Relaxed structures: MgCdS2

One point defect at a time was put into MgCdS2: S vacancy; Cd-on-S antisite; Cd vacancy. The perfect cell has 32 atoms. Its lattice was held, and the atoms relaxed.

MgCdS2 (P-4m2), relaxed in r2SCAN:
{"group": "P-4m2", "cell": {"a": 4.086, "c": 5.743}, "sites": [["Cd", "1c", 0.5, 0.5, 0.5], ["Mg", "1a", 0, 0, 0], ["S", "2g", 0, 0.5, 0.7634]]}

A neutral S vacancy in MgCdS2 (P-4m2), 32-atom cell, relaxed in r2SCAN:
{"group": "Fmm2", "cell": {"a": 16.343, "b": 16.343, "c": 11.487}, "sites": [["Cd", "8c", 0, 0.0899, 0.3963], ["Cd", "8c", 0, 0.1309, 0.8781], ["Cd", "16e", 0.2473, 0.1271, 0.3705], ["Mg", "8d", 0.124, 0, 0.1244], ["Mg", "8d", 0.1331, 0, 0.6275], ["Mg", "16e", 0.1219, 0.2484, 0.1237], ["S", "4a", 0, 0, 0.0018], ["S", "8b", 0.25, 0.25, 0.0074], ["S", "8c", 0, 0.238, 0.4997], ["S", "8d", 0.2487, 0, 0.0016], ["S", "16e", 0.1199, 0.1236, 0.2455], ["S", "16e", 0.1239, 0.1248, 0.7411]]}

A neutral S vacancy in MgCdS2 (P-4m2), 32-atom cell, relaxed in PBEsol:
{"group": "Fmm2", "cell": {"a": 16.281, "b": 16.281, "c": 11.387}, "sites": [["Cd", "8c", 0, 0.0908, 0.3965], ["Cd", "8c", 0, 0.1307, 0.8779], ["Cd", "16e", 0.248, 0.1266, 0.3704], ["Mg", "8d", 0.1245, 0, 0.1248], ["Mg", "8d", 0.1293, 0, 0.6235], ["Mg", "16e", 0.122, 0.2483, 0.1241], ["S", "4a", 0, 0, 0.0012], ["S", "8b", 0.25, 0.25, 0.0061], ["S", "8c", 0, 0.2379, 0.4987], ["S", "8d", 0.2492, 0, 0.0009], ["S", "16e", 0.1196, 0.1234, 0.2478], ["S", "16e", 0.1237, 0.1245, 0.7418]]}

A neutral Cd-on-S antisite in MgCdS2 (P-4m2), 32-atom cell, relaxed in r2SCAN:
{"group": "Fmm2", "cell": {"a": 16.343, "b": 16.343, "c": 11.487}, "sites": [["Cd", "4a", 0, 0, 0.4796], ["Cd", "8c", 0, 0.1162, 0.866], ["Cd", "8c", 0, 0.1469, 0.3904], ["Cd", "16e", 0.2492, 0.1269, 0.3738], ["Mg", "8d", 0.1212, 0, 0.1304], ["Mg", "8d", 0.1444, 0, 0.6342], ["Mg", "16e", 0.1255, 0.2468, 0.1232], ["S", "4a", 0, 0, 0.0076], ["S", "8b", 0.25, 0.25, 0.006], ["S", "8c", 0, 0.2281, 0.0137], ["S", "8d", 0.2428, 0, 0.0022], ["S", "16e", 0.1249, 0.126, 0.246], ["S", "16e", 0.1258, 0.1257, 0.7388]]}

A neutral Cd-on-S antisite in MgCdS2 (P-4m2), 32-atom cell, relaxed in PBEsol:
{"group": "Fmm2", "cell": {"a": 16.281, "b": 16.281, "c": 11.387}, "sites": [["Cd", "4a", 0, 0, 0.48], ["Cd", "8c", 0, 0.1157, 0.8645], ["Cd", "8c", 0, 0.1477, 0.3914], ["Cd", "16e", 0.2494, 0.1269, 0.3735], ["Mg", "8d", 0.121, 0, 0.131], ["Mg", "8d", 0.1444, 0, 0.6333], ["Mg", "16e", 0.1256, 0.2467, 0.1231], ["S", "4a", 0, 0, 0.0064], ["S", "8b", 0.25, 0.25, 0.0048], ["S", "8c", 0, 0.227, 0.0128], ["S", "8d", 0.2422, 0, 0.0006], ["S", "16e", 0.1241, 0.126, 0.2481], ["S", "16e", 0.126, 0.1259, 0.7395]]}

A neutral Cd vacancy in MgCdS2 (P-4m2), 32-atom cell, spin-polarized, relaxed in r2SCAN:
{"group": "I-42m", "cell": {"a": 11.556, "c": 11.487}, "sites": [["Cd", "2b", 0, 0, 0.5], ["Cd", "4c", 0, 0.5, 0], ["Cd", "8i", 0.2422, 0.2422, 0], ["Mg", "16j", 0.002, 0.2489, 0.7479], ["S", "8i", 0.1211, 0.1211, 0.1364], ["S", "8i", 0.1283, 0.1283, 0.6266], ["S", "16j", 0.1248, 0.3745, 0.8681]]}

A neutral Cd vacancy in MgCdS2 (P-4m2), 32-atom cell, spin-polarized, relaxed in PBEsol:
{"group": "I-42m", "cell": {"a": 11.513, "c": 11.387}, "sites": [["Cd", "2b", 0, 0, 0.5], ["Cd", "4c", 0, 0.5, 0], ["Cd", "8i", 0.2443, 0.2443, 0.001], ["Mg", "16j", 0.0011, 0.2484, 0.7501], ["S", "8i", 0.122, 0.122, 0.132], ["S", "8i", 0.127, 0.127, 0.6273], ["S", "16j", 0.125, 0.3745, 0.3694]]}
